Tetragonal MgWCo4Ga2 from first principles

MgWCo4Ga2 was derived from MgVRh4Ga2 (P4/mmm) by replacing Rh by Co, then replacing V by W.

The geometry is from r2SCAN (VASP, 500 eV cutoff) under symmetry constraints. Single-point runs followed with MS0 (VASP). Values from PBEsol (GPAW) and the machine-learned potential MACE-MPA-0 follow a separate relaxation.

Computing times, on virtual CPUs of a shared Intel Xeon server
Method | k-points | One run
r2SCAN (VASP) | 9×9×6 | not given
PBEsol (GPAW) | 9×9×6 | 2.5 min on 6 CPUs
LAK (VASP) | 9×9×6 | not given
MS0 (VASP) | 9×9×6 | not given
MACE-MPA-0 | n/a | under 1 s on 1 CPU
PBEsol+DMFT (w2dynamics) | 12×12×8 | not given
One run is the wall time to compute the 8-atom cell from scratch, at fixed geometry with those k-points, plus any analysis of its bands, orbitals and charges, which differs between methods. DMFT's k-points and times are for primitive cells, which can have fewer atoms, and one run covers its bands and all the iterations of its loop.

r2SCAN tends to overstate a metal's moments. Optical values are for the mean permittivity over polarisations, from direct transitions, broadened by 0.1 eV or more, and lack excitons, local fields and phonons. They have a k-mesh of their own (14×14×10), which can leave them a few per cent off. Free electrons have Gaussian fillings of 0.2 eV here, and an assumed damping of 0.1 eV. In tests on known metals, the reflectance of orange or red light was typically 5 points off, but up to 30 in coloured ones such as copper and gold. In tests on known crystals, the index and extinction at 193 nm were typically 0.1 off, and at times 0.6. MS0 is the first meta-GGA “made simple”. Bulk MgWCo4Ga2 was computed with parallel spins. At its relaxed geometry under PBEsol, one antiparallel start ends about 35 meV per magnetic atom higher, and no other order was tried. That test may not hold for r2SCAN, which finds much larger moments.

Property | r2SCAN | PBEsol | MACE-MPA-0 | MS0
Formation energy (eV/atom) | −0.117 | −0.167 | −0.144 | n/a
Spin moment per atom (μB) | 0.32 | 0.27 | n/a | 0.41
Volume per atom (Å³) | 12.44 | 12.34 | 12.69 | n/a
Reflectance at 589 nm (%) | 50.4 | 47.7 | n/a | n/a
Refractive index at 589 nm | 4.35 | 3.55 | n/a | n/a
Extinction coefficient at 193 nm | 2.06 | 2.22 | n/a | n/a

It has no band gap in r2SCAN, and the states at the Fermi level are mainly Co d. In VASP, PBEsol gives a refractive index at 589 nm of 3.89 (while in GPAW it gives 3.55). OFR2 in the program VASP has no result, as it failed a test of convergence. Dynamical mean-field theory (PBEsol+DMFT in w2dynamics; U = 7.3 eV and J = 0.88 eV on Co d) describes the paramagnet at 600 K. Such results depend on U and J. The paramagnet is a Fermi liquid. It has a mass enhancement of 1.8 and no large unscreened d moment.

At 0 K, MACE-MPA-0 finds no imaginary vibration in a supercell of 64 atoms.

Tetragonal, P4/mmm (No. 123), with a = 4.145 Å, c = 5.790 Å
Mg 1a (0, 0, 0)
W 1d (1/2, 1/2, 1/2)
Ga 1b (0, 0, 1/2), 1c (1/2, 1/2, 0)
Co 4i (0, 1/2, 0.263)